Relaxed structures: SiSn

Films of SiSn with (010) faces were cut to different thicknesses. Hydrogen caps every broken bond. Indices refer to the conventional cell of the ordered crystal (Amm2). On the cubic axes of the simpler crystal in which Si and Sn aren't told apart, (010) is of the type {110}. The in-plane lattice was held at the bulk's, and all atoms relaxed.

SiSn (Amm2), relaxed in PBEsol (GPAW):
{"group": "Amm2", "cell": {"a": 4.245, "b": 8.43, "c": 11.975}, "sites": [["Si", "2a", 0, 0, 0.6251], ["Si", "2b", 0.5, 0, 0.2613], ["Si", "4e", 0.5, 0.2371, 0.3695], ["Sn", "2a", 0, 0, 0.1368], ["Sn", "2b", 0.5, 0, 0.7494], ["Sn", "4d", 0, 0.2398, 0.4942]]}

The (010) surface of SiSn (Amm2), 8.4 Å film, hydrogen-capped, relaxed in PBEsol (GPAW):
24
Lattice="11.9749 0 0 0 4.2449 0 0 0 24.0212" pbc="T T F"
H 11.171 0 6.364
H 2.485 2.122 6.815
Sn 0.08 0 7.848
Si 1.539 2.122 7.993
H 5.245 0 8.394
H 7.896 2.122 8.673
Sn 4.345 0 9.87
Si 10.474 0 9.88
Si 2.864 2.122 9.928
Sn 9.005 2.122 10.004
Sn 0.067 0 11.932
Si 1.56 2.122 11.878
Sn 6.054 0 12.09
Si 7.547 2.122 12.143
Sn 3.018 2.122 14.017
Si 4.486 0 14.142
Si 8.851 2.122 14.094
Sn 10.333 0 14.152
H 1.909 2.122 15.348
H 11.233 0 15.627
Si 7.527 2.122 16.029
Sn 6.067 0 16.174
H 8.472 2.122 17.207
H 5.183 0 17.657

The (010) surface of SiSn (Amm2), 12.7 Å film, hydrogen-capped, relaxed in PBEsol (GPAW):
32
Lattice="11.9749 0 0 0 4.2449 0 0 0 28.239" pbc="T T F"
H 11.245 0 6.31
H 2.542 2.122 6.893
Sn 0.103 0 7.823
Si 1.553 2.122 8.036
H 5.173 0 8.366
H 7.862 2.122 8.702
Si 10.468 0 9.829
Sn 4.328 0 9.874
Si 2.852 2.122 9.993
Sn 9.003 2.122 10.006
Sn 0.048 0 11.888
Si 1.54 2.122 11.946
Sn 6.062 0 12.068
Si 7.554 2.122 12.16
Si 4.492 0 14.119
Sn 10.341 0 14.119
Sn 2.997 2.122 14.119
Si 8.853 2.122 14.119
Si 7.554 2.122 16.079
Sn 6.062 0 16.171
Si 1.54 2.122 16.293
Sn 0.048 0 16.351
Si 2.852 2.122 18.246
Sn 9.003 2.122 18.232
Sn 4.328 0 18.365
Si 10.468 0 18.41
H 7.862 2.122 19.537
H 5.173 0 19.873
Si 1.553 2.122 20.203
Sn 0.103 0 20.416
H 2.542 2.122 21.346
H 11.245 0 21.929

The (010) surface of SiSn (Amm2), 16.9 Å film, hydrogen-capped, relaxed in PBEsol (GPAW):
40
Lattice="11.9749 0 0 0 4.2449 0 0 0 32.4567" pbc="T T F"
H 11.252 0 6.307
H 2.544 2.122 6.904
Sn 0.104 0 7.824
Si 1.554 2.122 8.046
H 5.145 0 8.332
H 7.84 2.122 8.751
Si 10.467 0 9.829
Sn 4.331 0 9.857
Si 2.854 2.122 10.003
Sn 9.007 2.122 10.034
Sn 0.049 0 11.884
Sn 6.076 0 12.041
Si 1.541 2.122 11.957
Si 7.564 2.122 12.194
Si 4.493 0 14.076
Sn 10.342 0 14.116
Sn 3.002 2.122 14.13
Si 8.855 2.122 14.168
Sn 6.052 0 16.125
Si 7.546 2.122 16.136
Sn 0.064 0 16.331
Si 1.558 2.122 16.321
Sn 4.355 0 18.341
Si 2.868 2.122 18.289
Sn 8.989 2.122 18.327
Si 10.481 0 18.381
Si 1.576 2.122 20.262
Sn 0.088 0 20.416
Si 7.528 2.122 20.5
Sn 6.036 0 20.573
Sn 3.02 2.122 22.423
Si 8.842 2.122 22.454
Si 4.48 0 22.628
Sn 10.318 0 22.6
H 1.853 2.122 23.705
H 11.132 0 24.125
Si 7.541 2.122 24.411
Sn 6.091 0 24.633
H 8.532 2.122 25.552
H 5.265 0 26.15
